Relaxed structures: In8TeSSe6

One point defect at a time was put into In8TeSSe6: Se vacancy (site 2 of 6); Te interstitial. The perfect cell has 32 atoms. Its lattice was held, and the atoms relaxed.

In8TeSSe6 (Cm), relaxed in PBE+D3(BJ):
{"group": "Cm", "cell": {"a": 34.129, "b": 4.056, "c": 7.014, "beta": 101.82}, "sites": [["In", "2a", 0.0439, 0.5, 0.8766], ["In", "2a", 0.0439, 0, 0.3798], ["In", "2a", 0.204, 0, 0.1997], ["In", "2a", 0.205, 0.5, 0.7068], ["In", "2a", 0.2876, 0, 0.2904], ["In", "2a", 0.2886, 0.5, 0.7831], ["In", "2a", 0.4602, 0, 0.7929], ["In", "2a", 0.4603, 0.5, 0.2967], ["S", "2a", 0.1716, 0.5, 0.0029], ["Se", "2a", 0.0815, 0.5, 0.2485], ["Se", "2a", 0.0823, 0, 0.7508], ["Se", "2a", 0.1668, 0, 0.5002], ["Se", "2a", 0.3267, 0, 0.6575], ["Se", "2a", 0.4214, 0.5, 0.5906], ["Se", "2a", 0.4224, 0, 0.0897], ["Te", "2a", 0.3336, 0.5, 0.1671]]}

A neutral Se vacancy (site 2 of 6) in In8TeSSe6 (Cm), 32-atom cell, relaxed in PBE+D3(BJ):
31
Lattice="-1.3392 -4.0565 6.8845 -1.3392 4.0565 6.8845 -15.7279 2.0282 -6.6202" pbc="T T T"
In -15.012 2.029 -2.018
In -6.961 0.002 -1.325
Se -11.21 2.025 -1.035
Se -14.192 0.031 -0.332
Se -14.189 4.029 -0.337
Se -5.958 2.032 0.057
In -10.466 2.028 1.55
In -10.402 -2.027 1.571
Se -3.085 0.003 1.781
In -15.797 4.243 1.838
In -15.789 -0.214 1.857
In -7.698 2.03 2.054
S -11.72 -0.016 2.495
S -11.718 4.073 2.496
Se -14.818 2.026 3.063
Te -6.383 0.015 3.522
Te -6.368 4.043 3.512
In -2.124 -0.001 4.291
In -11.047 0.003 4.973
In -11.036 4.055 4.972
In -16.454 2.032 5.157
Se -3.59 -2.02 5.266
Se -3.583 2.022 5.267
In -8.317 -0.001 5.564
Se -12.516 2.032 5.897
Se -7.286 2.026 6.932
In -2.835 -2.075 7.827
In -2.847 2.079 7.829
Se -4.282 0 8.692
In -8.992 2.029 8.954
In -3.461 0.003 11.234

A neutral Te interstitial in In8TeSSe6 (Cm), 32-atom cell, relaxed in PBE+D3(BJ):
33
Lattice="-1.3392 -4.0565 6.8845 -1.3392 4.0565 6.8845 -15.7279 2.0282 -6.6202" pbc="T T T"
Se -13.5 1.985 -3.845
In -9.675 0.096 -1.884
In -15.132 2.039 -1.767
In -6.914 0.109 -1.346
Se -11.437 2.043 -1.174
Se -14.157 0 -0.353
Se -14.124 4.043 -0.335
Te -8.752 1.344 1.23
In -11.356 2.022 1.506
In -10.45 -1.979 1.705
In -15.817 -0.005 1.724
In -15.87 4.031 1.675
Se -2.97 -0.002 1.804
In -7.698 -1.795 2.173
In -6.364 2.108 2.261
S -11.94 4.184 2.561
S -12.021 -0.143 2.651
Se -14.753 2.039 3.051
Te -6.036 -0.13 3.815
In -2.115 0.027 4.336
In -11.037 -0.066 5.059
In -16.419 2.004 5.119
Se -3.615 2.046 5.228
Se -3.454 -2.05 5.284
In -8.254 -0.026 5.631
Se -12.377 2.067 5.982
Se -6.751 -1.991 6.729
Se -7.392 2.106 6.98
In -2.802 -2.028 7.84
In -2.869 2.009 7.776
Se -4.325 -0.017 8.694
Te -7.456 0.328 10.548
In -3.413 -0.03 11.206
